Relaxed structures: PtNi3Ge2Si2

Biaxial strain was applied to PtNi3Ge2Si2 in the (100) plane. Positive strain is tensile. Indices refer to the conventional cell of the ordered crystal (Pm). The atoms and the rest of the lattice relaxed, so that the only stress is the imposed one.

PtNi3Ge2Si2 (Pm), relaxed in PBEsol (VASP):
{"group": "Pm", "cell": {"a": 5.313, "b": 3.456, "c": 5.782, "beta": 90.17}, "sites": [["Ge", "1a", 0.1661, 0, 0.4188], ["Ge", "1b", 0.8149, 0.5, 0.6113], ["Ni", "1a", 0.0185, 0, 0.8203], ["Ni", "1a", 0.4987, 0, 0.7018], ["Ni", "1b", 0.9942, 0.5, 0.1725], ["Pt", "1b", 0.5012, 0.5, 0.2999], ["Si", "1a", 0.6936, 0, 0.0682], ["Si", "1b", 0.3127, 0.5, 0.9072]]}

PtNi3Ge2Si2 (Pm), +1.2% biaxial strain in the (100) plane, relaxed in PBEsol (VASP):
{"group": "Pm", "cell": {"a": 5.252, "b": 3.498, "c": 5.851, "beta": 90.29}, "sites": [["Ge", "1a", 0.1669, 0, 0.4188], ["Ge", "1b", 0.8128, 0.5, 0.6124], ["Ni", "1a", 0.0173, 0, 0.8184], ["Ni", "1a", 0.4994, 0, 0.7041], ["Ni", "1b", 0.9953, 0.5, 0.173], ["Pt", "1b", 0.5017, 0.5, 0.2973], ["Si", "1a", 0.6948, 0, 0.0698], ["Si", "1b", 0.3118, 0.5, 0.9062]]}

PtNi3Ge2Si2 (Pm), +2.4% biaxial strain in the (100) plane, relaxed in PBEsol (VASP):
{"group": "Pm", "cell": {"a": 5.189, "b": 3.539, "c": 5.92, "beta": 90.42}, "sites": [["Ge", "1a", 0.1681, 0, 0.4187], ["Ge", "1b", 0.8101, 0.5, 0.6134], ["Ni", "1a", 0.0161, 0, 0.8159], ["Ni", "1a", 0.5, 0, 0.7075], ["Ni", "1b", 0.9963, 0.5, 0.1738], ["Pt", "1b", 0.5021, 0.5, 0.2941], ["Si", "1a", 0.6966, 0, 0.0714], ["Si", "1b", 0.3106, 0.5, 0.9052]]}

PtNi3Ge2Si2 (Pm), +3.6% biaxial strain in the (100) plane, relaxed in PBEsol (VASP):
{"group": "Pm", "cell": {"a": 5.118, "b": 3.581, "c": 5.99, "beta": 90.56}, "sites": [["Ge", "1a", 0.1699, 0, 0.4186], ["Ge", "1b", 0.8064, 0.5, 0.6141], ["Ni", "1a", 0.0149, 0, 0.8122], ["Ni", "1a", 0.501, 0, 0.7124], ["Ni", "1b", 0.9971, 0.5, 0.1753], ["Pt", "1b", 0.5025, 0.5, 0.29], ["Si", "1a", 0.6995, 0, 0.0732], ["Si", "1b", 0.3087, 0.5, 0.9041]]}

PtNi3Ge2Si2 (Pm), +3.6% biaxial strain in the (100) plane, other dimensions held, relaxed in PBEsol (VASP):
{"group": "Pm", "cell": {"a": 5.313, "b": 3.581, "c": 5.99, "beta": 90.17}, "sites": [["Ge", "1a", 0.1733, 0, 0.419], ["Ge", "1b", 0.8066, 0.5, 0.6113], ["Ni", "1a", 0.0136, 0, 0.8144], ["Ni", "1a", 0.4975, 0, 0.7111], ["Ni", "1b", 0.9981, 0.5, 0.1748], ["Pt", "1b", 0.5047, 0.5, 0.291], ["Si", "1a", 0.6988, 0, 0.0717], ["Si", "1b", 0.3075, 0.5, 0.9067]]}
